Relaxed structures: AgAlO2

In AgAlO2, a fraction x of the Al atoms was replaced by In. Every composition used one cell of 8 atoms with 2 of these sites, and the atoms and the lattice relaxed.

Ag2AlInO4 (C2/m), relaxed in r2SCAN (VASP):
{"group": "C2/m", "cell": {"a": 12.518, "b": 3.063, "c": 5.407, "beta": 97.45}, "sites": [["Ag", "4i", 0.2479, 0.5, 0.7362], ["Al", "2c", 0, 0, 0.5], ["In", "2b", 0, 0.5, 0], ["O", "4i", 0.0796, 0.5, 0.6659], ["O", "4i", 0.0831, 0, 0.2269]]}

Ag2AlInO4 (C2/m), relaxed in LDA (GPAW):
{"group": "C2/m", "cell": {"a": 12.308, "b": 3.025, "c": 5.344, "beta": 97.57}, "sites": [["Ag", "4i", 0.2478, 0, 0.235], ["Al", "2b", 0, 0.5, 0], ["In", "2c", 0, 0, 0.5], ["O", "4i", 0.0805, 0, 0.1672], ["O", "4i", 0.0845, 0.5, 0.7258]]}
